Computed properties of CdHgZn2S4 (Cm)

The starting structure is that of HgZnTe2 (R3m), with Te replaced by S and half of the Hg replaced by Cd in one ordered arrangement.

Method
The geometry is from PBEsol (VASP, 450 eV cutoff) under symmetry constraints. Single-point runs followed with the hybrid HSE06@PBE (GPAW). Values from the machine-learned potential PET-MAD-S 1.6 follow a separate relaxation.

Computing times, on virtual CPUs of a shared server
Method | k-points | One run
PBEsol (VASP) | 7×7×4 | not given
TPSS (Quantum ESPRESSO) | 7×7×4 | 8.6 min on 16 CPUs
HSE06@PBE (GPAW) | 4×4×2 | not given
PET-MAD-S 1.6 | n/a | under 1 s on 1 CPU
One run is the wall time to compute the 8-atom cell from scratch, at fixed geometry with those k-points, plus any analysis of its bands, orbitals and charges, which differs between methods.

Spin-orbit coupling is left out of the properties listed below, though the crystal holds Hg. The formation energy's elemental references include the S8 molecule.

Structure
data_CdHgZn2S4
_symmetry_space_group_name_H-M 'Cm'
_symmetry_Int_Tables_number 8
_cell_length_a 13.279
_cell_length_b 3.95
_cell_length_c 6.83
_cell_angle_alpha 90
_cell_angle_beta 99.91
_cell_angle_gamma 90
loop_
_atom_site_label
_atom_site_fract_x
_atom_site_fract_y
_atom_site_fract_z
S1 0.805 0 0.9349
S2 0.075 0 0.6933
S3 0.3025 0 0.434
S4 0.5742 0 0.1897
Zn1 0.2513 0 0.7514
Zn2 0.7507 0 0.2491
Cd1 0.9971 0 0.9995
Hg1 0.4943 0 0.4982

Stability
At 0 K, PBEsol finds no imaginary vibration at the zone centre.

Properties
Property | PBEsol | HSE06@PBE | PET-MAD-S 1.6
Band gap (eV) | 0.80 | 1.88 | n/a
Formation energy (eV/atom) | −0.572 | n/a | −0.741
Volume per atom (Å³) | 22.06 | n/a | 22.52
Bulk modulus (GPa) | 68 | n/a | 63
Harmonic-mean electron mass (m_e) | 0.105 | n/a | n/a

In PBEsol the gap is direct; the valence edge is mainly S p; the conduction edge is mainly S s and Zn s.